Relaxed structures: CoAg

In CoAg, a fraction x of the Ag atoms was replaced by Cu. Every composition used one cell of 8 atoms with 4 of these sites, and the atoms and the lattice relaxed.

Co2CuAg (Pmm2), spin-polarized, relaxed in LDA (GPAW):
{"group": "Pmm2", "cell": {"a": 2.566, "b": 4.261, "c": 4.361}, "sites": [["Ag", "1d", 0.5, 0.5, 0.8333], ["Co", "1a", 0, 0, 0.0149], ["Co", "1c", 0.5, 0, 0.4834], ["Cu", "1b", 0, 0.5, 0.3351]]}

CoCu (P-6m2), spin-polarized, relaxed in LDA (GPAW):
{"group": "P-6m2", "cell": {"a": 2.429, "c": 4.113}, "sites": [["Co", "1a", 0, 0, 0], ["Cu", "1f", "2/3", "1/3", 0.5]]}
